Relaxed structures: Sr2ZrRuO6

The amount of F in Sr2ZrRuO6 was varied, by putting it in place of one O atom (6-fold site) in cells of 20 and 10 atoms. In each cell the atoms and the lattice relaxed.

F substituting for O (6-fold site) in Sr2ZrRuO6 (I4/m), 8.33% F, spin-polarized, relaxed in r2SCAN (VASP):
20
Lattice="-0.0084 0.0081 -5.7051 5.7292 0.0252 0.0084 -0.0364 -8.0745 0.0113" pbc="T T T"
Zr 0.014 -0.131 -5.7
F 5.263 -6.035 -5.606
Sr 2.91 -2.012 -5.583
O 1.509 -7.762 -4.369
O 1.514 -4.265 -4.414
O 4.421 -3.756 -4.162
O 4.396 -0.227 -4.13
Sr 0.013 -6.061 -2.96
Ru 2.822 -8.043 -2.83
O 3.185 -6.101 -2.822
Zr 2.843 -4.023 -2.842
O 2.514 -1.919 -2.849
Sr 5.671 -2.036 -2.736
O 1.279 -7.742 -1.529
O 1.257 -4.306 -1.534
O 4.174 -3.791 -1.271
O 4.162 -0.21 -1.308
Sr 2.762 -6.08 -0.112
Ru -0.008 -4.003 0.005
O 0.37 -2.065 -0.048

F substituting for O (6-fold site) in Sr2ZrRuO6 (I4/m), 8.33% F, spin-polarized, relaxed in PBEsol (Quantum ESPRESSO):
20
Lattice="-0.0008 -0.0021 -5.6618 5.6804 0.0227 0.0008 -0.0327 -8.0296 -0.003" pbc="T T T"
Zr 0.017 -0.136 -5.655
F 5.236 -5.995 -5.606
Sr 2.894 -2.017 -5.544
O 1.505 -4.278 -4.403
O 1.505 -7.73 -4.339
O 4.405 -3.746 -4.144
O 4.346 -0.218 -4.113
Sr 0.021 -6.027 -2.946
O 2.496 -1.938 -2.865
Ru 2.806 -8.007 -2.827
O 3.173 -6.053 -2.781
Zr 2.826 -4.006 -2.831
Sr 5.629 -2.034 -2.727
O 1.287 -7.725 -1.53
O 1.236 -4.283 -1.527
O 4.146 -3.747 -1.26
O 4.127 -0.219 -1.316
Sr 2.737 -6.044 -0.131
Ru -0.006 -3.97 -0.002
O 0.356 -2.069 -0.033

F substituting for O (6-fold site) in Sr2ZrRuO6 (I4/m), 16.7% F, spin-polarized, relaxed in r2SCAN (VASP):
10
Lattice="0 -0.0414 -5.7451 -5.6857 0 0 2.8429 4.0902 -2.8422" pbc="T T T"
F -0.023 2.029 -6.18
Sr -2.866 1.995 -5.629
O -4.284 0.339 -4.296
O -1.448 0.339 -4.296
O -1.438 3.814 -4.286
O 1.391 3.814 -4.286
Ru -2.866 0.051 -2.851
Sr -0.023 1.963 -2.94
Zr -2.866 3.952 -2.806
O -2.866 2.019 -2.398

F substituting for O (6-fold site) in Sr2ZrRuO6 (I4/m), 16.7% F, spin-polarized, relaxed in PBEsol (Quantum ESPRESSO):
10
Lattice="0 -0.0631 -5.7131 -5.6554 0 0 2.8277 4.0216 -2.8105" pbc="T T T"
F -0.023 2 -6.144
Sr -2.851 1.952 -5.581
O -4.261 0.311 -4.264
O -1.441 0.311 -4.264
O -1.428 3.746 -4.249
O 1.382 3.746 -4.249
Sr -0.023 1.913 -2.925
Ru -2.851 0.045 -2.833
Zr -2.851 3.892 -2.777
O -2.851 1.959 -2.381
